Relaxed structures: Co7GeSi

Hydrostatic pressure was applied to Co7GeSi. The atoms and the lattice relaxed at each pressure.

Co7GeSi (P3m1), at 3 GPa, spin-polarized, relaxed in PBE (VASP):
{"group": "P3m1", "cell": {"a": 3.951, "c": 7.306}, "sites": [["Co", "1a", 0, 0, 0.5275], ["Co", "1a", 0, 0, 0.8922], ["Co", "1b", "1/3", "2/3", 0.0029], ["Co", "1b", "1/3", "2/3", 0.3275], ["Co", "1b", "1/3", "2/3", 0.667], ["Co", "1c", "2/3", "1/3", 0.1213], ["Co", "1c", "2/3", "1/3", 0.4612], ["Ge", "1c", "2/3", "1/3", 0.7881], ["Si", "1a", 0, 0, 0.2122]]}

Co7GeSi (P3m1), at 6 GPa, spin-polarized, relaxed in PBE (VASP):
{"group": "P3m1", "cell": {"a": 3.934, "c": 7.272}, "sites": [["Co", "1a", 0, 0, 0.528], ["Co", "1a", 0, 0, 0.8919], ["Co", "1b", "1/3", "2/3", 0.0028], ["Co", "1b", "1/3", "2/3", 0.3275], ["Co", "1b", "1/3", "2/3", 0.6671], ["Co", "1c", "2/3", "1/3", 0.1213], ["Co", "1c", "2/3", "1/3", 0.4611], ["Ge", "1c", "2/3", "1/3", 0.788], ["Si", "1a", 0, 0, 0.2124]]}

Co7GeSi (P3m1), at 9 GPa, spin-polarized, relaxed in PBE (VASP):
{"group": "P3m1", "cell": {"a": 3.917, "c": 7.24}, "sites": [["Co", "1a", 0, 0, 0.5284], ["Co", "1a", 0, 0, 0.8916], ["Co", "1b", "1/3", "2/3", 0.0027], ["Co", "1b", "1/3", "2/3", 0.3275], ["Co", "1b", "1/3", "2/3", 0.6672], ["Co", "1c", "2/3", "1/3", 0.1213], ["Co", "1c", "2/3", "1/3", 0.4611], ["Ge", "1c", "2/3", "1/3", 0.7878], ["Si", "1a", 0, 0, 0.2125]]}
